Relaxed structures: Sc2GaN3

Films of Sc2GaN3 with (100) faces were cut to different thicknesses. Each has the bulk's composition, and bare surfaces. Indices refer to the conventional cell of the ordered crystal (Cmc21). On the hexagonal axes of the simpler crystal in which Ga and Sc aren't told apart, (100) is of the type {11-20}. The in-plane lattice was held at the bulk's, and all atoms relaxed.

Sc2GaN3 (Cmc21), relaxed in r2SCAN:
{"group": "Cmc2_1", "cell": {"a": 10.734, "b": 6.186, "c": 4.57}, "sites": [["Ga", "4a", 0, 0.3351, 0.4705], ["N", "4a", 0, 0.3556, 0.9123], ["N", "8b", 0.1596, 0.1715, 0.4337], ["Sc", "8b", 0.1623, 0.174, 0.9448]]}

The (100) surface of Sc2GaN3 (Cmc21), 5.4 Å film, relaxed in r2SCAN:
12
Lattice="4.5753 0 0 0 6.1834 0 0 0 16.4841" pbc="T T F"
Sc 4.262 2.053 6.534
Sc 1.974 4.131 6.534
N 2.057 2.079 6.563
N 4.345 4.104 6.563
N 4.424 0.918 8.242
Ga 1.879 1.04 8.242
Ga 4.167 5.143 8.242
N 2.137 5.266 8.242
N 2.057 2.079 9.921
Sc 4.262 2.053 9.95
Sc 1.974 4.131 9.95
N 4.345 4.104 9.921

The (100) surface of Sc2GaN3 (Cmc21), 5.4 Å film, relaxed in PBEsol:
12
Lattice="4.4887 0 0 0 6.1907 0 0 0 16.4841" pbc="T T F"
Sc 4.205 2.053 6.533
Sc 1.96 4.138 6.533
N 1.992 2.089 6.55
N 4.237 4.102 6.55
N 4.283 0.923 8.242
Ga 1.906 1.053 8.242
Ga 4.151 5.137 8.242
N 2.038 5.268 8.242
N 1.992 2.089 9.934
N 4.237 4.102 9.934
Sc 4.205 2.053 9.951
Sc 1.96 4.138 9.951

The (100) surface of Sc2GaN3 (Cmc21), 10.7 Å film, relaxed in r2SCAN:
24
Lattice="4.5753 0 0 0 6.1834 0 0 0 21.8505" pbc="T T F"
Sc 4.341 2.047 6.534
Sc 2.053 4.136 6.534
N 1.966 2.087 6.569
N 4.254 4.097 6.569
N 4.172 0.904 8.227
Ga 2.154 1.029 8.221
Ga 4.442 5.155 8.221
N 1.884 5.279 8.227
N 1.984 2.022 9.959
Sc 4.324 2.021 9.984
Sc 2.037 4.163 9.984
N 4.272 4.162 9.959
Sc 2.037 1.071 11.867
N 4.272 1.07 11.891
N 1.984 5.114 11.891
Sc 4.324 5.112 11.867
Ga 4.442 2.063 13.629
N 1.884 2.187 13.624
N 4.172 3.996 13.624
Ga 2.154 4.12 13.629
Sc 2.053 1.045 15.316
N 4.254 1.005 15.282
Sc 4.341 5.139 15.316
N 1.966 5.178 15.282

The (100) surface of Sc2GaN3 (Cmc21), 10.7 Å film, relaxed in PBEsol:
24
Lattice="4.4887 0 0 0 6.1907 0 0 0 21.8505" pbc="T T F"
Sc 4.237 2.047 6.532
Sc 1.992 4.144 6.532
N 1.954 2.096 6.556
N 4.199 4.095 6.556
N 4.146 0.91 8.227
Ga 2.055 1.041 8.222
Ga 4.299 5.15 8.222
N 1.902 5.281 8.227
N 1.962 2.034 9.971
Sc 4.229 2.021 9.983
Sc 1.985 4.17 9.983
N 4.206 4.157 9.971
Sc 1.985 1.074 11.867
N 4.206 1.062 11.88
N 1.962 5.129 11.88
Sc 4.229 5.116 11.867
Ga 4.299 2.054 13.628
N 1.902 2.186 13.623
N 4.146 4.005 13.623
Ga 2.055 4.136 13.628
Sc 1.992 1.048 15.319
N 4.199 0.999 15.295
Sc 4.237 5.142 15.319
N 1.954 5.191 15.295

The (100) surface of Sc2GaN3 (Cmc21), 16.1 Å film, relaxed in r2SCAN:
36
Lattice="4.5753 0 0 0 6.1834 0 0 0 27.2168" pbc="T T F"
Sc 4.341 2.047 6.535
Sc 2.053 4.136 6.535
N 1.967 2.086 6.569
N 4.254 4.097 6.569
N 4.172 0.904 8.228
Ga 2.153 1.029 8.222
Ga 4.44 5.154 8.222
N 1.885 5.279 8.228
N 1.984 2.024 9.958
Sc 4.324 2.019 9.985
Sc 2.037 4.164 9.985
N 4.272 4.159 9.958
Sc 2.038 1.075 11.867
N 4.27 1.063 11.894
N 1.982 5.121 11.894
Sc 4.326 5.108 11.867
Ga 4.45 2.073 13.608
N 1.879 2.199 13.608
N 4.166 3.984 13.608
Ga 2.162 4.11 13.608
Sc 2.038 1.075 15.349
N 4.27 1.063 15.322
N 1.982 5.121 15.322
Sc 4.326 5.108 15.349
Sc 4.324 2.019 17.232
Sc 2.037 4.164 17.232
N 1.984 2.024 17.259
N 4.272 4.159 17.259
N 4.172 0.904 18.989
Ga 2.153 1.029 18.995
Ga 4.44 5.154 18.995
N 1.885 5.279 18.989
N 1.967 2.086 20.648
N 4.254 4.097 20.648
Sc 4.341 2.047 20.682
Sc 2.053 4.136 20.682

The (100) surface of Sc2GaN3 (Cmc21), 16.1 Å film, relaxed in PBEsol:
36
Lattice="4.4887 0 0 0 6.1907 0 0 0 27.2168" pbc="T T F"
Sc 4.237 2.047 6.531
Sc 1.992 4.144 6.531
N 1.954 2.096 6.554
N 4.199 4.095 6.554
N 4.147 0.91 8.227
Ga 2.054 1.042 8.222
Ga 4.299 5.149 8.222
N 1.902 5.281 8.227
N 1.962 2.035 9.969
Sc 4.229 2.02 9.984
Sc 1.985 4.171 9.984
N 4.206 4.155 9.969
Sc 1.986 1.078 11.867
N 4.205 1.055 11.882
N 1.961 5.136 11.882
Sc 4.23 5.113 11.867
Ga 4.304 2.064 13.608
N 1.898 2.198 13.608
N 4.142 3.993 13.608
Ga 2.06 4.126 13.608
N 4.205 1.055 15.335
N 1.961 5.136 15.335
Sc 1.986 1.078 15.35
Sc 4.23 5.113 15.35
N 1.962 2.035 17.248
Sc 4.229 2.02 17.233
Sc 1.985 4.171 17.233
N 4.206 4.155 17.248
N 4.147 0.91 18.99
Ga 2.054 1.042 18.995
Ga 4.299 5.149 18.995
N 1.902 5.281 18.99
Sc 4.237 2.047 20.686
N 1.954 2.096 20.663
Sc 1.992 4.144 20.686
N 4.199 4.095 20.663
